Pb6HfO8 (Fm-3m)

Pb6HfO8 was modelled from Ba6HfO8 (Fm-3m) by replacing Ba by Pb.

Method
VASP relaxed the cell in HSE06, with PBE PAW potentials (O, Hf_pv, Pb_d), a 520 eV cutoff, Gaussian smearing of 0.02 eV, 25% exact exchange screened at 0.2 1/Å, and energies, forces and stresses corrected to twice the k-points along each axis by r2SCAN's change. A copy was also relaxed with r2SCAN (VASP) and the machine-learned potential SevenNet-0.

Computing times, on virtual CPUs of a shared Intel Xeon server
Method | k-points | One run
HSE06 (VASP) | 2×2×2 | 4 min on 12 CPUs
r2SCAN (VASP) | 4×4×4 | 4 min on 2 CPUs
r2SCAN+rVV10 (VASP) | 4×4×4 | 8.9 min on 1 CPU
HLE17 (VASP) | 4×4×4 | 5.9 min on 1 CPU
M06-HF (VASP) | 2×2×2 | 7.8 min on 8 CPUs
SevenNet-0 | n/a | under 1 s on 1 CPU
One run is the wall time to compute the 15-atom cell from scratch, at fixed geometry with those k-points, plus any analysis of its bands, orbitals and charges, which differs between methods. Semilocal runs correct the energies, forces and stresses of HSE06 (VASP) for a coarse k-mesh, and a single run's time leaves them out.

A machine-learned potential finds that this structure, once disturbed, distorts and gains at least 71 meV per atom. Spin-orbit coupling is left out of the properties listed below, though the crystal holds Pb. The HSE06 k-mesh is coarse, which can put its gap about 0.05 eV off.

Structure
Cubic, Fm-3m (No. 225), with a = 10.256 Å
O 8c (1/4, 1/4, 1/4), 24e (0, 0, 0.2059)
Pb 24d (0, 1/4, 1/4)
Hf 4a (0, 0, 0)

Hf has 6 O at 2.11 Å; Pb has 6 O at 2.56 to 2.60 Å.

Properties
Property | HSE06 | r2SCAN | SevenNet-0
Band gap (eV) | 0.88 | 0.48 | n/a
Formation energy (eV/atom) | −1.405 | −1.607 | −1.469
Volume per atom (Å³) | 17.98 | 18.03 | 18.60
Bulk modulus (GPa) | n/a | n/a | 80
Harmonic-mean electron mass (m_e) | n/a | 0.092 | n/a

In HSE06 the valence edge is mainly O p and Pb s; the conduction edge is mainly Pb p. M06-HF typically makes a semiconductor's gap 4.5 eV too wide. The hybrid M06-HF in the program VASP disagrees on the band gap, giving 6.75 eV. PBEsol in the program VASP disagrees on the band gap, giving 0.04 eV.

Stability
At 0 K, SevenNet-0 finds it unstable, with imaginary vibration at the zone centre (down to 206i cm⁻¹).